Relaxed structures: Cu2CdSnTe4

In Cu2CdSnTe4, one Cu atom in 8 was replaced by Ca, Fe or Sb. All runs used one cell of 32 atoms, in which the atoms and the lattice relaxed.

Ca substituting for Cu in Cu2CdSnTe4 (I-42m), 1 in 8, relaxed in r2SCAN:
{"group": "I-4", "cell": {"a": 8.969, "c": 25.126}, "sites": [["Ca", "2b", 0, 0, 0.5], ["Cd", "8g", 0.2382, 0.7543, 0.1295], ["Cu", "2a", 0, 0, 0], ["Cu", "2c", 0, 0.5, 0.25], ["Cu", "2d", 0, 0.5, 0.75], ["Cu", "4e", 0, 0, 0.2538], ["Cu", "4f", 0, 0.5, 0.003], ["Sn", "8g", 0.2393, 0.2457, 0.1282], ["Te", "8g", 0, 0.2795, 0.5651], ["Te", "8g", 0.001, 0.7473, 0.3041], ["Te", "8g", 0.0015, 0.7544, 0.8001], ["Te", "8g", 0.0018, 0.7513, 0.0538]]}

Ca substituting for Cu in Cu2CdSnTe4 (I-42m), 1 in 8, relaxed in PBEsol:
{"group": "I-4", "cell": {"a": 8.883, "c": 24.874}, "sites": [["Ca", "2b", 0, 0, 0.5], ["Cd", "8g", 0.2382, 0.7545, 0.1291], ["Cu", "2a", 0, 0, 0], ["Cu", "2c", 0, 0.5, 0.25], ["Cu", "2d", 0, 0.5, 0.75], ["Cu", "4e", 0, 0, 0.2541], ["Cu", "4f", 0, 0.5, 0.0031], ["Sn", "8g", 0.2386, 0.2457, 0.1285], ["Te", "8g", 0.0004, 0.2456, 0.7992], ["Te", "8g", 0.0006, 0.7191, 0.5648], ["Te", "8g", 0.0012, 0.2529, 0.3034], ["Te", "8g", 0.0028, 0.7514, 0.053]]}

Ca substituting for Cu in Cu2CdSnTe4 (I-42m), 1 in 8, relaxed in HSE06:
{"group": "I-4", "cell": {"a": 8.998, "c": 25.17}, "sites": [["Ca", "2b", 0, 0, 0.5], ["Cd", "8g", 0.2392, 0.754, 0.1292], ["Cu", "2a", 0, 0, 0], ["Cu", "2c", 0, 0.5, 0.25], ["Cu", "2d", 0, 0.5, 0.75], ["Cu", "4e", 0, 0, 0.2537], ["Cu", "4f", 0, 0.5, 0.004], ["Sn", "8g", 0.2404, 0.2456, 0.1285], ["Te", "8g", 0.0012, 0.248, 0.0554], ["Te", "8g", 0.0021, 0.2789, 0.5655], ["Te", "8g", 0.0024, 0.7475, 0.3052], ["Te", "8g", 0.0025, 0.7544, 0.8013]]}

Fe substituting for Cu in Cu2CdSnTe4 (I-42m), 1 in 8, spin-polarized, relaxed in r2SCAN:
{"group": "I-4", "cell": {"a": 8.862, "c": 24.809}, "sites": [["Cd", "8g", 0.2473, 0.7497, 0.1256], ["Cu", "2a", 0, 0, 0], ["Cu", "2c", 0, 0.5, 0.25], ["Cu", "2d", 0, 0.5, 0.75], ["Cu", "4e", 0, 0, 0.2506], ["Cu", "4f", 0, 0.5, 0.0017], ["Fe", "2b", 0, 0, 0.5], ["Sn", "8g", 0.2487, 0.7495, 0.8744], ["Te", "8g", 0.0002, 0.2532, 0.5544], ["Te", "8g", 0.0011, 0.7505, 0.8036], ["Te", "8g", 0.0025, 0.7496, 0.3041], ["Te", "8g", 0.0033, 0.2491, 0.0544]]}

Fe substituting for Cu in Cu2CdSnTe4 (I-42m), 1 in 8, spin-polarized, relaxed in PBEsol:
{"group": "I-4", "cell": {"a": 8.778, "c": 24.579}, "sites": [["Cd", "8g", 0.2469, 0.7489, 0.1256], ["Cu", "2a", 0, 0, 0], ["Cu", "2c", 0, 0.5, 0.25], ["Cu", "2d", 0, 0.5, 0.75], ["Cu", "4e", 0, 0, 0.2499], ["Cu", "4f", 0, 0.5, 0.0016], ["Fe", "2b", 0, 0, 0.5], ["Sn", "8g", 0.2494, 0.2505, 0.6254], ["Te", "8g", 0.0001, 0.7501, 0.303], ["Te", "8g", 0.0008, 0.2491, 0.0535], ["Te", "8g", 0.0012, 0.2501, 0.8032], ["Te", "8g", 0.0027, 0.7495, 0.5529]]}

Fe substituting for Cu in Cu2CdSnTe4 (I-42m), 1 in 8, spin-polarized, relaxed in HSE06:
{"group": "I-4", "cell": {"a": 8.888, "c": 24.799}, "sites": [["Cd", "8g", 0.2484, 0.7498, 0.1253], ["Cu", "2a", 0, 0, 0], ["Cu", "2c", 0, 0.5, 0.25], ["Cu", "2d", 0, 0.5, 0.75], ["Cu", "4e", 0, 0, 0.2508], ["Cu", "4f", 0, 0.5, 0.0013], ["Fe", "2b", 0, 0, 0.5], ["Sn", "8g", 0.2482, 0.749, 0.8746], ["Te", "8g", 0.0027, 0.2533, 0.5554], ["Te", "8g", 0.0031, 0.7508, 0.8047], ["Te", "8g", 0.0049, 0.7495, 0.3054], ["Te", "8g", 0.0054, 0.2493, 0.0556]]}

Fe substituting for Cu in Cu2CdSnTe4 (I-42m), 1 in 8, spin-polarized, relaxed in HISS:
{"group": "I-4", "cell": {"a": 8.849, "c": 24.71}, "sites": [["Cd", "8g", 0.2488, 0.7502, 0.1253], ["Cu", "2a", 0, 0, 0], ["Cu", "2c", 0, 0.5, 0.25], ["Cu", "2d", 0, 0.5, 0.75], ["Cu", "4e", 0, 0, 0.2509], ["Cu", "4f", 0, 0.5, 0.001], ["Fe", "2b", 0, 0, 0.5], ["Sn", "8g", 0.2482, 0.7497, 0.8746], ["Te", "8g", 0.004, 0.7509, 0.8052], ["Te", "8g", 0.0041, 0.2538, 0.5564], ["Te", "8g", 0.0055, 0.7495, 0.306], ["Te", "8g", 0.0056, 0.2495, 0.056]]}

Sb substituting for Cu in Cu2CdSnTe4 (I-42m), 1 in 8, relaxed in r2SCAN:
{"group": "I-4", "cell": {"a": 8.989, "c": 25.126}, "sites": [["Cd", "8g", 0.2361, 0.7523, 0.1308], ["Cu", "2a", 0, 0, 0], ["Cu", "2c", 0, 0.5, 0.25], ["Cu", "2d", 0, 0.5, 0.75], ["Cu", "4e", 0, 0, 0.2525], ["Cu", "4f", 0, 0.5, 0.0083], ["Sb", "2b", 0, 0, 0.5], ["Sn", "8g", 0.2436, 0.2462, 0.1272], ["Te", "8g", 0.0012, 0.7524, 0.8006], ["Te", "8g", 0.0014, 0.7486, 0.3035], ["Te", "8g", 0.0037, 0.7545, 0.0549], ["Te", "8g", 0.0089, 0.7148, 0.5611]]}

Sb substituting for Cu in Cu2CdSnTe4 (I-42m), 1 in 8, relaxed in PBEsol:
{"group": "I-4", "cell": {"a": 8.898, "c": 24.893}, "sites": [["Cd", "8g", 0.237, 0.7526, 0.1305], ["Cu", "2a", 0, 0, 0], ["Cu", "2c", 0, 0.5, 0.25], ["Cu", "2d", 0, 0.5, 0.75], ["Cu", "4e", 0, 0, 0.2526], ["Cu", "4f", 0, 0.5, 0.0093], ["Sb", "2b", 0, 0, 0.5], ["Sn", "8g", 0.244, 0.2462, 0.1274], ["Te", "8g", 0.0004, 0.2477, 0.7999], ["Te", "8g", 0.0005, 0.2515, 0.3028], ["Te", "8g", 0.0047, 0.7553, 0.0545], ["Te", "8g", 0.0098, 0.7123, 0.5606]]}

Sb substituting for Cu in Cu2CdSnTe4 (I-42m), 1 in 8, relaxed in HSE06:
{"group": "I-4", "cell": {"a": 9.011, "c": 25.199}, "sites": [["Cd", "8g", 0.2363, 0.7518, 0.1296], ["Cu", "2a", 0, 0, 0], ["Cu", "2c", 0, 0.5, 0.25], ["Cu", "2d", 0, 0.5, 0.75], ["Cu", "4e", 0, 0, 0.2525], ["Cu", "4f", 0, 0.5, 0.0083], ["Sb", "2b", 0, 0, 0.5], ["Sn", "8g", 0.2429, 0.2455, 0.1283], ["Te", "8g", 0.0004, 0.2475, 0.8017], ["Te", "8g", 0.0004, 0.2457, 0.056], ["Te", "8g", 0.0016, 0.7487, 0.3047], ["Te", "8g", 0.0042, 0.7182, 0.562]]}
